W4Mn2B (Fd-3m)

The starting structure is that of Ta4Co2C (Fd-3m), with Co replaced by Mn, C replaced by B, and Ta replaced by W.

VASP relaxed the atoms and the lattice in PBE, with PBE PAW potentials (B, Mn_pv, W_sv), a 520 eV cutoff, Gaussian smearing of 0.1 eV and 4×4×4 k-points along the computed cell's own vectors. The spins are collinear and spin–orbit coupling is left out, so no moment has an orbital part. An atom's moment is the part within a sphere round it, so the atoms' moments needn't add up to the cell's. In a test, such moments on V to Ni lay typically 0.2 to 0.4 μB from measured ordered moments. In a test, a search of spin orders like the one below ended with antiparallel spins for three in four known antiferromagnets, and with parallel ones for seven in eight ferromagnets.

Computing times, on virtual CPUs of a shared Intel Xeon server
Method | k-points | Work | Runs | Total CPU time
PBE (VASP) | 4×4×4 | 1 cell of 28 atoms, relaxed | 4 | 4 h
A total includes any relaxation, mostly from another method's geometry, and further runs for band edges, spin states, other properties or references, whose cells and meshes can differ.

The PBE formation energy is against the pure elements, each relaxed by the same method, and has no fitted corrections. In a test on known compounds, such values lay typically 0.05 eV per atom from measured enthalpies, and over 0.18 in one case of ten. It doesn't show whether the crystal is stable against other compounds.

The crystal is cubic (Fd-3m). Its 28-atom cell in extended XYZ format, in Å:
28
Lattice="0 5.7351 5.7351 5.7351 0 5.7351 5.7351 5.7351 0" pbc="T T T"
B 7.169 4.301 4.301
B 4.301 7.169 4.301
B 4.301 4.301 7.169
B 7.169 7.169 7.169
Mn 10.53 6.675 6.675
Mn 6.675 10.53 6.675
Mn 6.675 6.675 10.53
Mn 10.53 10.53 10.53
Mn 3.808 1.927 1.927
Mn 1.927 3.808 1.927
Mn 1.927 1.927 3.808
Mn 3.808 3.808 3.808
W 1.434 4.301 4.301
W 4.301 1.434 4.301
W 4.301 4.301 1.434
W 1.434 1.434 1.434
W 5.735 5.735 3.552
W 5.735 5.735 7.918
W 5.735 3.552 5.735
W 5.735 7.918 5.735
W 3.552 5.735 5.735
W 7.918 5.735 5.735
W 8.603 8.603 10.786
W 8.603 8.603 6.419
W 8.603 10.786 8.603
W 8.603 6.419 8.603
W 10.786 8.603 8.603
W 6.419 8.603 8.603

Spin moments in μB, in the same order of atoms:
PBE: 0.00 0.00 0.00 0.00 1.44 1.44 1.44 1.44 1.44 1.44 1.44 1.44 −0.17 −0.17 −0.17 −0.17 −0.01 −0.01 −0.01 −0.01 −0.01 −0.01 −0.01 −0.01 −0.01 −0.01 −0.01 −0.01

Net spin moment of the 28-atom cell: PBE gives 10.94 μB
Formation energy: PBE gives −0.013 eV/atom
Volume: PBE gives 13.47 Å³ per atom

In PBE the state given has parallel spins, and no gap or one of under 0.1 eV. Its spins started with sizes of 4 μB on Mn. The crystal was first relaxed from a start with parallel spins, and two other patterns of signs were then tried at that geometry. The first state is the one given. The nearest other had antiparallel spins that cancel, and lay 30 meV per atom of Mn above it. An order that wasn't tried may lie lower. The relaxation kept the symmetry of the atoms and their starting spins. Any distortions of under 0.02 Å were then averaged out.